Crystal record: VGaO3 (Cmcm)

The starting structure is a calculated one from the Alexandria database (agm003726950).

We optimised the atoms and lattice with plane-wave HSE06, keeping the symmetry. For comparison we relaxed it with r2SCAN, the machine-learned potential MACE-MPA-0 and PBEsol.

Computing times, on virtual CPUs of a shared AMD EPYC server
Method | k-points | One run
HSE06 | 7×4×7 | 2 min on 4 CPUs
PBEsol | 10×6×10 | 89 s on 1 CPU
r2SCAN | 10×6×10 | 90 s on 2 CPUs
r2SCAN (second run) | 10×6×10 | 1.7 min on 1 CPU
MACE-MPA-0 | n/a | under 1 s on 1 CPU
PBEsol+DMFT (w2dynamics) | 12×6×12 | not given
One run is the wall time to compute the 10-atom cell from scratch, at fixed geometry with those k-points, plus any analysis of its bands, orbitals and charges, which differs between methods. Semilocal runs correct the energies, forces and stresses of HSE06 for a coarse k-mesh, and a single run's time leaves them out. DMFT's k-points and times are for primitive cells, which can have fewer atoms, and one run covers its bands and all the iterations of its loop.

The density of states is a broadened average over interpolated bands, and can be 20% or more from the value at the Fermi level itself. Bulk VGaO3 was computed with parallel spins. At its relaxed geometry under PBEsol, the lower of two antiparallel starts ends about 90 meV per magnetic atom lower, so the moment, gap and stability given are not the ground state's.

Property | Method and value
Band gap (eV) | HSE06 gives 3.02, r2SCAN gives 0.92, PBEsol gives 0.00
Formation energy (eV/atom) | HSE06 gives −2.291, r2SCAN gives −2.277, PBEsol gives −1.976
Spin moment per atom (μB) | HSE06 gives 0.40, r2SCAN gives 0.40, PBEsol gives 0.40
Volume per atom (Å³) | HSE06 gives 10.07, r2SCAN gives 10.10, MACE-MPA-0 gives 10.53, PBEsol gives 9.98
Bulk modulus (GPa) | MACE-MPA-0 gives 158, PBEsol gives 206
Density of states at E_F (states/eV per atom) | PBEsol gives 0.30

Dynamical mean-field theory (PBEsol+DMFT in w2dynamics; U = 5.8 eV and J = 0.64 eV on V d; a static U of 8 eV on O p) describes the paramagnet at 600 K. Such results depend on U and J, and a gap is typically 0.6 eV off. The paramagnet is an insulator, whose states are 89% V d just below the gap and 87% just above. It has a gap of about 2.0 eV and unscreened d moments of up to 2.0 μB.

At 0 K, PBEsol finds no imaginary vibration at the zone centre.

The crystal is orthorhombic (Cmcm). Its primitive cell in extended XYZ format, in Å:
10
Lattice="3.1098 0 0 0 0 5.3508 1.5549 -6.0521 0" pbc="T T T"
O 1.555 -0.237 4.013
O 3.11 -5.815 1.338
O 1.555 -4.001 2.693
O 3.11 -2.051 2.658
O 3.11 -2.051 0.018
O 1.555 -4.001 5.333
V 1.555 -2.28 4.013
V 3.11 -3.772 1.338
Ga 1.555 -5.294 4.013
Ga 3.11 -0.758 1.338